Relaxed structures: Sc5Ag4Al

Biaxial strain was applied to Sc5Ag4Al in the (100) plane. Positive strain is tensile. The atoms and the rest of the lattice relaxed, so that the only stress is the imposed one.

Sc5Ag4Al (P4/mmm), relaxed in PBEsol (VASP):
{"group": "P4/mmm", "cell": {"a": 3.377, "c": 16.931}, "sites": [["Ag", "2h", 0.5, 0.5, 0.0988], ["Ag", "2h", 0.5, 0.5, 0.3027], ["Al", "1d", 0.5, 0.5, 0.5], ["Sc", "1a", 0, 0, 0], ["Sc", "2g", 0, 0, 0.1998], ["Sc", "2g", 0, 0, 0.3997]]}

Sc5Ag4Al (P4/mmm), relaxed in LDA (our DFT code):
{"group": "P4/mmm", "cell": {"a": 3.334, "c": 16.713}, "sites": [["Ag", "2h", 0.5, 0.5, 0.0988], ["Ag", "2h", 0.5, 0.5, 0.3027], ["Al", "1d", 0.5, 0.5, 0.5], ["Sc", "1a", 0, 0, 0], ["Sc", "2g", 0, 0, 0.1997], ["Sc", "2g", 0, 0, 0.3995]]}

Sc5Ag4Al (P4/mmm), relaxed in HSE06 (our DFT code):
{"group": "P4/mmm", "cell": {"a": 3.417, "c": 17.211}, "sites": [["Ag", "2h", 0.5, 0.5, 0.0985], ["Ag", "2h", 0.5, 0.5, 0.3037], ["Al", "1d", 0.5, 0.5, 0.5], ["Sc", "1a", 0, 0, 0], ["Sc", "2g", 0, 0, 0.2007], ["Sc", "2g", 0, 0, 0.4007]]}

Sc5Ag4Al (P4/mmm), -0.75% biaxial strain in the (100) plane, relaxed in r2SCAN (our DFT code):
{"group": "Pmmm", "cell": {"a": 3.383, "b": 3.443, "c": 16.954}, "sites": [["Ag", "2t", 0.5, 0.5, 0.0989], ["Ag", "2t", 0.5, 0.5, 0.3032], ["Al", "1h", 0.5, 0.5, 0.5], ["Sc", "1a", 0, 0, 0], ["Sc", "2q", 0, 0, 0.2001], ["Sc", "2q", 0, 0, 0.4001]]}

Sc5Ag4Al (P4/mmm), -0.75% biaxial strain in the (100) plane, relaxed in PBEsol (VASP):
{"group": "Pmmm", "cell": {"a": 3.352, "b": 3.412, "c": 16.805}, "sites": [["Ag", "2t", 0.5, 0.5, 0.099], ["Ag", "2t", 0.5, 0.5, 0.3029], ["Al", "1h", 0.5, 0.5, 0.5], ["Sc", "1a", 0, 0, 0], ["Sc", "2q", 0, 0, 0.1999], ["Sc", "2q", 0, 0, 0.3998]]}

Sc5Ag4Al (P4/mmm), -0.75% biaxial strain in the (100) plane, relaxed in LDA (our DFT code):
{"group": "Pmmm", "cell": {"a": 3.309, "b": 3.37, "c": 16.587}, "sites": [["Ag", "2t", 0.5, 0.5, 0.099], ["Ag", "2t", 0.5, 0.5, 0.303], ["Al", "1h", 0.5, 0.5, 0.5], ["Sc", "1a", 0, 0, 0], ["Sc", "2q", 0, 0, 0.1998], ["Sc", "2q", 0, 0, 0.3996]]}

Sc5Ag4Al (P4/mmm), -0.75% biaxial strain in the (100) plane, relaxed in HSE06 (our DFT code):
{"group": "Pmmm", "cell": {"a": 3.392, "b": 3.452, "c": 17.077}, "sites": [["Ag", "2t", 0.5, 0.5, 0.0987], ["Ag", "2t", 0.5, 0.5, 0.3038], ["Al", "1h", 0.5, 0.5, 0.5], ["Sc", "1a", 0, 0, 0], ["Sc", "2q", 0, 0, 0.2007], ["Sc", "2q", 0, 0, 0.4007]]}

Sc5Ag4Al (P4/mmm), +0.75% biaxial strain in the (100) plane, relaxed in r2SCAN (our DFT code):
{"group": "Pmmm", "cell": {"a": 3.373, "b": 3.434, "c": 17.21}, "sites": [["Ag", "2t", 0.5, 0.5, 0.0986], ["Ag", "2t", 0.5, 0.5, 0.3028], ["Al", "1h", 0.5, 0.5, 0.5], ["Sc", "1a", 0, 0, 0], ["Sc", "2q", 0, 0, 0.2], ["Sc", "2q", 0, 0, 0.3999]]}

Sc5Ag4Al (P4/mmm), +0.75% biaxial strain in the (100) plane, relaxed in PBEsol (VASP):
{"group": "Pmmm", "cell": {"a": 3.342, "b": 3.402, "c": 17.059}, "sites": [["Ag", "2t", 0.5, 0.5, 0.0987], ["Ag", "2t", 0.5, 0.5, 0.3025], ["Al", "1h", 0.5, 0.5, 0.5], ["Sc", "1a", 0, 0, 0], ["Sc", "2q", 0, 0, 0.1998], ["Sc", "2q", 0, 0, 0.3997]]}

Sc5Ag4Al (P4/mmm), +0.75% biaxial strain in the (100) plane, relaxed in LDA (our DFT code):
{"group": "Pmmm", "cell": {"a": 3.298, "b": 3.359, "c": 16.838}, "sites": [["Ag", "2t", 0.5, 0.5, 0.0987], ["Ag", "2t", 0.5, 0.5, 0.3025], ["Al", "1h", 0.5, 0.5, 0.5], ["Sc", "1a", 0, 0, 0], ["Sc", "2q", 0, 0, 0.1997], ["Sc", "2q", 0, 0, 0.3994]]}

Sc5Ag4Al (P4/mmm), +0.75% biaxial strain in the (100) plane, relaxed in HSE06 (our DFT code):
{"group": "Pmmm", "cell": {"a": 3.386, "b": 3.443, "c": 17.335}, "sites": [["Ag", "2t", 0.5, 0.5, 0.0984], ["Ag", "2t", 0.5, 0.5, 0.3035], ["Al", "1h", 0.5, 0.5, 0.5], ["Sc", "1a", 0, 0, 0], ["Sc", "2q", 0, 0, 0.2007], ["Sc", "2q", 0, 0, 0.4007]]}

Sc5Ag4Al (P4/mmm), +1.5% biaxial strain in the (100) plane, relaxed in r2SCAN (our DFT code):
{"group": "Pmmm", "cell": {"a": 3.34, "b": 3.459, "c": 17.338}, "sites": [["Ag", "2t", 0.5, 0.5, 0.0985], ["Ag", "2t", 0.5, 0.5, 0.3026], ["Al", "1h", 0.5, 0.5, 0.5], ["Sc", "1a", 0, 0, 0], ["Sc", "2q", 0, 0, 0.2], ["Sc", "2q", 0, 0, 0.3999]]}

Sc5Ag4Al (P4/mmm), +1.5% biaxial strain in the (100) plane, relaxed in PBEsol (VASP):
{"group": "Pmmm", "cell": {"a": 3.308, "b": 3.428, "c": 17.186}, "sites": [["Ag", "2t", 0.5, 0.5, 0.0986], ["Ag", "2t", 0.5, 0.5, 0.3023], ["Al", "1h", 0.5, 0.5, 0.5], ["Sc", "1a", 0, 0, 0], ["Sc", "2q", 0, 0, 0.1998], ["Sc", "2q", 0, 0, 0.3996]]}

Sc5Ag4Al (P4/mmm), +1.5% biaxial strain in the (100) plane, relaxed in LDA (our DFT code):
{"group": "Pmmm", "cell": {"a": 3.263, "b": 3.384, "c": 16.963}, "sites": [["Ag", "2t", 0.5, 0.5, 0.0986], ["Ag", "2t", 0.5, 0.5, 0.3024], ["Al", "1h", 0.5, 0.5, 0.5], ["Sc", "1a", 0, 0, 0], ["Sc", "2q", 0, 0, 0.1997], ["Sc", "2q", 0, 0, 0.3993]]}

Sc5Ag4Al (P4/mmm), +1.5% biaxial strain in the (100) plane, relaxed in HSE06 (our DFT code):
{"group": "Pmmm", "cell": {"a": 3.356, "b": 3.469, "c": 17.464}, "sites": [["Ag", "2t", 0.5, 0.5, 0.0984], ["Ag", "2t", 0.5, 0.5, 0.3034], ["Al", "1h", 0.5, 0.5, 0.5], ["Sc", "1a", 0, 0, 0], ["Sc", "2q", 0, 0, 0.2006], ["Sc", "2q", 0, 0, 0.4006]]}

Sc5Ag4Al (P4/mmm), +1.5% biaxial strain in the (100) plane, other dimensions held, relaxed in r2SCAN (our DFT code):
{"group": "Pmmm", "cell": {"a": 3.408, "b": 3.459, "c": 17.338}, "sites": [["Ag", "2t", 0.5, 0.5, 0.0985], ["Ag", "2t", 0.5, 0.5, 0.3026], ["Al", "1h", 0.5, 0.5, 0.5], ["Sc", "1a", 0, 0, 0], ["Sc", "2q", 0, 0, 0.1999], ["Sc", "2q", 0, 0, 0.3998]]}

Sc5Ag4Al (P4/mmm), +1.5% biaxial strain in the (100) plane, other dimensions held, relaxed in PBEsol (VASP):
{"group": "Pmmm", "cell": {"a": 3.377, "b": 3.428, "c": 17.186}, "sites": [["Ag", "2t", 0.5, 0.5, 0.0986], ["Ag", "2t", 0.5, 0.5, 0.3022], ["Al", "1h", 0.5, 0.5, 0.5], ["Sc", "1a", 0, 0, 0], ["Sc", "2q", 0, 0, 0.1997], ["Sc", "2q", 0, 0, 0.3994]]}

Sc5Ag4Al (P4/mmm), +1.5% biaxial strain in the (100) plane, other dimensions held, relaxed in LDA (our DFT code):
{"group": "Pmmm", "cell": {"a": 3.334, "b": 3.384, "c": 16.963}, "sites": [["Ag", "2t", 0.5, 0.5, 0.0986], ["Ag", "2t", 0.5, 0.5, 0.3022], ["Al", "1h", 0.5, 0.5, 0.5], ["Sc", "1a", 0, 0, 0], ["Sc", "2q", 0, 0, 0.1995], ["Sc", "2q", 0, 0, 0.3991]]}

Sc5Ag4Al (P4/mmm), +1.5% biaxial strain in the (100) plane, other dimensions held, relaxed in HSE06 (our DFT code):
{"group": "Pmmm", "cell": {"a": 3.417, "b": 3.469, "c": 17.464}, "sites": [["Ag", "2t", 0.5, 0.5, 0.0984], ["Ag", "2t", 0.5, 0.5, 0.3034], ["Al", "1h", 0.5, 0.5, 0.5], ["Sc", "1a", 0, 0, 0], ["Sc", "2q", 0, 0, 0.2006], ["Sc", "2q", 0, 0, 0.4005]]}
